ScGaNb2O8 (C222)

ScGaNb2O8 was modelled from AlNbO4 (I-4m2; itself made from SnO2 by substitution) by replacing 50% of the Al by Sc in an ordered pattern, then replacing Al by Ga.

How was it computed?
We optimised the atoms and lattice with plane-wave r2SCAN in VASP, keeping the symmetry. We then ran the hybrid HSE06 (VASP) on the result. For comparison we relaxed it with PBEsol (VASP) and the machine-learned potential PET-OMat-S.

Computing times, on virtual CPUs of a shared Intel Xeon server
Method | k-points | One run
r2SCAN (VASP) | 5×6×6 | 4.5 min on 2 CPUs
PBEsol (VASP) | 5×6×6 | 2.6 min on 2 CPUs
MS2 (VASP) | 5×6×6 | 5 min on 2 CPUs
HSE06 (VASP) | 3×4×4 | 8.6 min on 16 CPUs
PET-OMat-S | n/a | under 1 s on 1 CPU
One run is the wall time to compute the 12-atom cell from scratch, at fixed geometry with those k-points, plus any analysis of its bands, orbitals and charges, which differs between methods.

Where are the atoms?
The crystal is orthorhombic, C222 (No. 21), with a = 5.459 Å, b = 10.286 Å, c = 5.457 Å. Its sites are O 8l (0.238, 0.0553, 0.739), 4g (0, 0.2913, 0), 4h (0, 0.2214, 1/2); Sc 2b (0, 1/2, 0); Ga 2d (0, 0, 1/2); Nb 4k (1/4, 1/4, 0.747). Sc has 6 O at 2.10 to 2.15 Å; Nb has 6 O at 1.94 to 2.00 Å; Ga has 6 O at 1.93 to 2.28 Å.

What does the calculation predict?
Property | Method and value
Band gap (eV) | r2SCAN gives 2.48, HSE06 gives 3.33, PBEsol gives 2.07
Formation energy (eV/atom) | r2SCAN gives −2.952, PBEsol gives −2.772
Volume per atom (Å³) | r2SCAN gives 12.77, PBEsol gives 12.68, PET-OMat-S gives 13.28

In r2SCAN the gap is direct; the valence edge is mainly O p; the conduction edge is mainly Nb d.

What is known of its stability?
At 0 K, PET-OMat-S finds it unstable, with imaginary vibration at the zone centre (down to 91i cm⁻¹).